Relaxed structures: CdMnCl4

Sheets with different numbers of (100) layers were taken from layered CdMnCl4, stacked as in the bulk. Indices refer to the conventional cell of the ordered crystal (C2/m). On the hexagonal axes of the simpler crystal in which Mn and Cd aren't told apart, (100) is of the type {0001}. Each sheet stands free in vacuum, and its atoms and in-plane lattice relaxed.

CdMnCl4 (C2/m), spin-polarized, relaxed in LDA (CP2K):
{"group": "C2/m", "cell": {"a": 11.391, "b": 3.684, "c": 6.428, "beta": 100.83}, "sites": [["Cd", "2a", 0, 0, 0], ["Cl", "4i", 0.1223, 0, 0.3879], ["Cl", "4i", 0.1268, 0.5, 0.8597], ["Mn", "2d", 0, 0.5, 0.5]]}

A sheet of CdMnCl4 (C2/m), 1 layer, spin-polarized, relaxed in LDA (CP2K):
6
Lattice="3.6741 0 0 0 6.4052 0 0 0 15.8751" pbc="T T F"
Cl 1.837 1.17 6.513
Cl 0 4.181 6.56
Cd 0 0 7.938
Mn 1.837 3.203 7.938
Cl 0 2.224 9.315
Cl 1.837 5.236 9.362

A sheet of CdMnCl4 (C2/m), 2 layers, spin-polarized, relaxed in LDA (CP2K):
12
Lattice="3.6795 0 0 0 6.4151 0 0 0 21.6739" pbc="T T F"
Cl 1.84 1.171 6.617
Cl 0 4.193 6.661
Cd 0 0.003 8.043
Mn 1.84 3.21 8.032
Cl 0 2.233 9.406
Cl 1.84 5.243 9.46
Cl 0 0.104 12.214
Cl 1.84 3.115 12.267
Mn 0 2.137 13.642
Cd 1.84 5.345 13.631
Cl 1.84 1.154 15.013
Cl 0 4.176 15.057
